Computed properties of La2GaNiB2N2 (P-4m2)

La2GaNiB2N2 was derived from La2RhNiB2N2 (P-4m2) by replacing Rh by Ga.

Method
We optimised the atoms and lattice with plane-wave r2SCAN in our DFT code, keeping the symmetry. For comparison we relaxed it with the hybrid HSE06 (our DFT code) and PBEsol (our DFT code).

Computing times, on virtual CPUs of a shared AMD EPYC server
Method | k-points | One run
r2SCAN (our DFT code) | 9×9×5 | 53 s on 1 CPU
PBEsol (our DFT code) | 9×9×5 | 26 s on 1 CPU
MS0 (VASP) | 9×9×5 | not given
SCAN (VASP) | 9×9×5 | not given
HSE06 (our DFT code) | 7×7×4 | 83 s on 2 CPUs
HISS+SOC (our DFT code) | 7×7×4 | 2.2 min on 8 CPUs
PBEsol+DMFT (w2dynamics) | 10×10×4 | not given
One run is the wall time to compute the 8-atom cell from scratch, at fixed geometry with those k-points, plus any analysis of its bands, orbitals and charges, which differs between methods. DMFT's k-points and times are for primitive cells, which can have fewer atoms, and one run covers its bands and all the iterations of its loop.

The properties listed below are for a state with no moment on Ni. The resistivity is only the part that phonons cause in a perfect, ordered crystal, by the Boltzmann equation with harmonic phonons and no thermal expansion. In tests, half of 74 compounds measured 1.1 to 2 times r2SCAN's value, or 1.2 to 2.1 times PBEsol's, in part from their defects. A quarter measured more, carbides often several times as much, and a few about a third less than was computed. The mean over directions is the inverse of the mean conductivity, and is near a polycrystal's value. HSE06 tends to make a metal's bands too wide and its moments too large, so a GGA is often nearer to measurement. The density of states is a broadened average over interpolated bands, and can be 20% or more from the value at the Fermi level itself.

Properties
Property | Method and value
Formation energy (eV/atom) | r2SCAN gives −1.000, HSE06 gives −0.921, PBEsol gives −0.970
Volume per atom (Å³) | r2SCAN gives 13.66, HSE06 gives 13.56, PBEsol gives 13.30
Resistivity from phonons at 300 K (mean over directions), in μΩ cm | r2SCAN gives 27.1, PBEsol gives 22.3
Bulk modulus (GPa) | HSE06 gives 149, PBEsol gives 153
Density of states at E_F (states/eV per atom) | r2SCAN gives 0.31, HSE06 gives 0.26, PBEsol gives 0.33

It has no band gap in r2SCAN. It has none in HSE06 or HISS+SOC either. Dynamical mean-field theory (PBEsol+DMFT in w2dynamics; U = 8.9 eV and J = 0.93 eV on Ni d; a static U of 6 eV on N p; no 4f states) describes the paramagnet at 600 K. Such results depend on U and J, and some true Mott insulators stay metals. The paramagnet is a Fermi liquid. It has a mass enhancement of 1.1 and no large unscreened d moment.

Stability
At 0 K, r2SCAN finds no imaginary vibration in a supercell of 256 atoms.

Structure
Tetragonal, P-4m2 (No. 115), with a = 3.704 Å, c = 7.963 Å
B 2g (1/2, 0, 0.166)
N 2g (1/2, 0, 0.349)
Ni 1a (0, 0, 0)
Ga 1b (1/2, 1/2, 0)
La 2g (0, 1/2, 0.330)